Relaxed structures: LuNiBi

The amount of Au in LuNiBi was varied, by putting it in place of one Ni atom in cells of 24 and 12 atoms. In each cell the atoms and the lattice relaxed.

Au substituting for Ni in LuNiBi (F-43m), 12.5% Au, relaxed in PBEsol (VASP):
{"group": "F-43m", "cell": {"a": 12.731}, "sites": [["Au", "4d", 0.25, 0.25, 0.75], ["Bi", "16e", 0.1192, 0.1192, 0.6192], ["Bi", "16e", 0.1252, 0.1252, 0.1252], ["Lu", "16e", 0.1219, 0.1219, 0.8781], ["Lu", "16e", 0.1265, 0.1265, 0.3735], ["Ni", "4c", 0.25, 0.25, 0.25], ["Ni", "24f", 0, 0, 0.2493]]}

Au substituting for Ni in LuNiBi (F-43m), 12.5% Au, relaxed in r2SCAN (GPAW):
{"group": "F-43m", "cell": {"a": 12.811}, "sites": [["Au", "4d", 0.25, 0.25, 0.75], ["Bi", "16e", 0.119, 0.119, 0.619], ["Bi", "16e", 0.1251, 0.1251, 0.1251], ["Lu", "16e", 0.1219, 0.1219, 0.8781], ["Lu", "16e", 0.1266, 0.1266, 0.3734], ["Ni", "4c", 0.25, 0.25, 0.25], ["Ni", "24f", 0, 0, 0.2493]]}

Au substituting for Ni in LuNiBi (F-43m), 25% Au, relaxed in PBEsol (VASP):
{"group": "P-43m", "cell": {"a": 6.429}, "sites": [["Au", "1b", 0.5, 0.5, 0.5], ["Bi", "4e", 0.2389, 0.2389, 0.2389], ["Lu", "4e", 0.2473, 0.2473, 0.7527], ["Ni", "3d", 0, 0, 0.5]]}

Au substituting for Ni in LuNiBi (F-43m), 25% Au, relaxed in r2SCAN (GPAW):
{"group": "P-43m", "cell": {"a": 6.468}, "sites": [["Au", "1b", 0.5, 0.5, 0.5], ["Bi", "4e", 0.2379, 0.2379, 0.2379], ["Lu", "4e", 0.2473, 0.2473, 0.7527], ["Ni", "3d", 0, 0, 0.5]]}
